Relaxed structures: Pd3In

A uniaxial stress strained Pd3In along [100]. Positive strain is tensile. The atoms and the rest of the lattice relaxed, so that the only stress is the imposed one.

Pd3In (I4/mmm), -3% uniaxial strain along [100], relaxed in r2SCAN (VASP):
{"group": "Immm", "cell": {"a": 4.003, "b": 4.148, "c": 7.701}, "sites": [["In", "2c", 0, 0, 0.5], ["Pd", "2a", 0, 0, 0], ["Pd", "4j", 0, 0.5, 0.2487]]}

Pd3In (I4/mmm), -3% uniaxial strain along [100], relaxed in PBEsol (GPAW):
{"group": "Immm", "cell": {"a": 3.966, "b": 4.109, "c": 7.643}, "sites": [["In", "2c", 0, 0, 0.5], ["Pd", "2a", 0, 0, 0], ["Pd", "4j", 0, 0.5, 0.2488]]}

Pd3In (I4/mmm), -1.5% uniaxial strain along [100], relaxed in r2SCAN (VASP):
{"group": "Immm", "cell": {"a": 4.065, "b": 4.134, "c": 7.626}, "sites": [["In", "2c", 0, 0, 0.5], ["Pd", "2a", 0, 0, 0], ["Pd", "4j", 0, 0.5, 0.2493]]}

Pd3In (I4/mmm), -1.5% uniaxial strain along [100], relaxed in PBEsol (GPAW):
{"group": "Immm", "cell": {"a": 4.027, "b": 4.097, "c": 7.567}, "sites": [["In", "2c", 0, 0, 0.5], ["Pd", "2a", 0, 0, 0], ["Pd", "4j", 0, 0.5, 0.2494]]}

Pd3In (I4/mmm), +1.5% uniaxial strain along [100], relaxed in r2SCAN (VASP):
{"group": "Immm", "cell": {"a": 4.128, "b": 4.188, "c": 7.457}, "sites": [["In", "2c", 0, 0, 0.5], ["Pd", "2a", 0, 0, 0], ["Pd", "4j", 0, 0.5, 0.2494]]}

Pd3In (I4/mmm), +1.5% uniaxial strain along [100], relaxed in PBEsol (GPAW):
{"group": "Immm", "cell": {"a": 4.088, "b": 4.15, "c": 7.405}, "sites": [["In", "2c", 0, 0, 0.5], ["Pd", "2a", 0, 0, 0], ["Pd", "4j", 0, 0.5, 0.2494]]}

Pd3In (I4/mmm), +3% uniaxial strain along [100], relaxed in r2SCAN (VASP):
{"group": "Immm", "cell": {"a": 4.134, "b": 4.25, "c": 7.365}, "sites": [["In", "2c", 0, 0, 0.5], ["Pd", "2a", 0, 0, 0], ["Pd", "4j", 0, 0.5, 0.2489]]}

Pd3In (I4/mmm), +3% uniaxial strain along [100], relaxed in PBEsol (GPAW):
{"group": "Immm", "cell": {"a": 4.101, "b": 4.211, "c": 7.301}, "sites": [["In", "2c", 0, 0, 0.5], ["Pd", "2a", 0, 0, 0], ["Pd", "4j", 0, 0.5, 0.249]]}

Pd3In (I4/mmm), +3% uniaxial strain along [100], other dimensions held, relaxed in r2SCAN (VASP):
{"group": "Immm", "cell": {"a": 4.126, "b": 4.25, "c": 7.547}, "sites": [["In", "2c", 0, 0, 0.5], ["Pd", "2a", 0, 0, 0], ["Pd", "4j", 0, 0.5, 0.2487]]}

Pd3In (I4/mmm), +3% uniaxial strain along [100], other dimensions held, relaxed in PBEsol (GPAW):
{"group": "Immm", "cell": {"a": 4.089, "b": 4.211, "c": 7.49}, "sites": [["In", "2c", 0, 0, 0.5], ["Pd", "2a", 0, 0, 0], ["Pd", "4j", 0, 0.5, 0.2488]]}
